Relaxed structures: Ge3Si3N8

One point defect at a time was put into Ge3Si3N8: N vacancy (next to 3 Ge and 1 Si); Si vacancy (6-fold site); Si vacancy (4-fold site). The perfect cell has 28 atoms. Its lattice was held, and the atoms relaxed.

A neutral Si vacancy (4-fold site) in Ge3Si3N8 (R-3m), 28-atom cell, spin-polarized, relaxed in PBE (Quantum ESPRESSO):
27
Lattice="-2.848 4.9329 0 -2.848 -4.9329 0 0 -3.2886 9.2973" pbc="T T T"
Ge -4.264 -2.462 0.005
Ge -1.432 -2.462 0.005
Ge -2.848 -0.01 0.005
N -2.848 -1.644 0.953
N -4.212 0.857 1.176
N -1.484 0.857 1.176
N -2.848 3.219 1.176
Si -2.848 -4.933 1.771
Si -2.848 1.644 2.238
N -4.518 -2.608 3.485
N -1.178 -2.608 3.485
N -2.848 0.284 3.485
N -2.848 -4.933 3.562
Ge -2.848 -6.581 4.696
Ge -4.275 -4.109 4.696
Ge -1.421 -4.109 4.696
N -2.848 -3.36 5.842
N -4.334 -0.786 5.842
N -1.362 -0.786 5.842
N -2.848 1.644 5.824
Si -2.848 -1.644 6.414
Si -2.848 -4.933 6.998
Si -2.848 1.644 7.555
N -2.848 -6.506 8.069
N -4.211 -4.146 8.069
N -1.485 -4.146 8.069
N -2.848 -1.644 8.195
